Tetragonal LuPtSn2 from first principles

LuPtSn2 was derived from LuPtIn2 (P4/mmm; itself made from LuIn3 by substitution) by replacing In by Sn.

How was it computed?
The geometry is from PBEsol (GPAW, 550 eV cutoff) under symmetry constraints. Values from the machine-learned potential PET-OMat-S follow a separate relaxation.

Computing times, on virtual CPUs of a shared server
Method | k-points | One run
PBEsol (GPAW) | 10×10×9 | 2.3 min on 2 CPUs
r2SCAN (VASP) | 10×10×9 | not given
PET-OMat-S | n/a | under 1 s on 1 CPU
One run is the wall time to compute the 4-atom cell from scratch, at fixed geometry with those k-points, plus any analysis of its bands, orbitals and charges, which differs between methods.

A machine-learned potential finds that this structure, once disturbed, distorts and gains at least 51 meV per atom. The density of states is a broadened average over interpolated bands, and can be 20% or more from the value at the Fermi level itself. The Fermi velocity is from interpolated bands, which at times puts it 10 to 20% too low.

Where are the atoms?
{"space_group": "P4/mmm (No. 123)", "abc_angstrom": [4.407, 4.407, 4.226], "angles": [90, 90, 90], "sites": [["Sn", "2e", 0, 0.5, 0.5], ["Lu", "1a", 0, 0, 0], ["Pt", "1c", 0.5, 0.5, 0]]}

What does the calculation predict?
Property | PBEsol | PET-OMat-S
Formation energy (eV/atom) | −0.607 | −0.603
Volume per atom (Å³) | 20.52 | 21.57
Bulk modulus (GPa) | n/a | 97
Density of states at E_F (states/eV per atom) | 0.46 | n/a
Mean Fermi velocity (10⁵ m/s) | 7.0 | n/a

It has no band gap in PBEsol.

What is known of its stability?
At 0 K, PET-OMat-S finds it unstable, with imaginary vibration in a supercell of 32 atoms (down to 67i cm⁻¹).